Relaxed structures: In2AlP3

Films of In2AlP3 with (010) faces were cut to different thicknesses. Each has the bulk's composition, and bare surfaces. Indices refer to the conventional cell of the ordered crystal (Imm2). On the cubic axes of the simpler crystal in which Al and In aren't told apart, (010) is of the type {110}. The in-plane lattice was held at the bulk's, and all atoms relaxed.

The (010) surface of In2AlP3 (Imm2), 6.1 Å film, relaxed in PBEsol:
6
Lattice="4.0567 0 0 0 5.7333 0 0 0 16.9916" pbc="T T F"
P 0 4.413 6.341
In 2.028 3.054 6.852
P 2.028 1.089 8.496
Al 0 5.478 8.496
In 2.028 3.054 10.139
P 0 4.413 10.65

The (010) surface of In2AlP3 (Imm2), 12.2 Å film, relaxed in PBEsol:
12
Lattice="4.0567 0 0 0 5.7333 0 0 0 23.0722" pbc="T T F"
P 0 4.46 6.339
In 2.028 3.175 6.995
Al 0 5.627 8.39
P 2.028 1.179 8.524
P 0 4.293 10.375
In 2.028 2.766 10.552
In 0 5.633 12.52
P 2.028 1.427 12.697
P 0 4.046 14.548
Al 2.028 2.76 14.682
In 0 0.308 16.077
P 2.028 1.594 16.733

The (010) surface of In2AlP3 (Imm2), 18.2 Å film, relaxed in PBEsol:
18
Lattice="4.0567 0 0 0 5.7333 0 0 0 29.1528" pbc="T T F"
P 0 4.493 6.343
In 2.028 3.203 6.986
Al 0 5.652 8.4
P 2.028 1.207 8.514
P 0 4.333 10.395
In 2.028 2.805 10.527
In 0 5.661 12.562
P 2.028 1.442 12.657
Al 2.028 2.813 14.576
P 0 4.093 14.576
P 2.028 1.442 16.495
In 0 5.661 16.591
In 2.028 2.805 18.625
P 0 4.333 18.758
P 2.028 1.207 20.639
Al 0 5.652 20.753
In 2.028 3.203 22.167
P 0 4.493 22.81
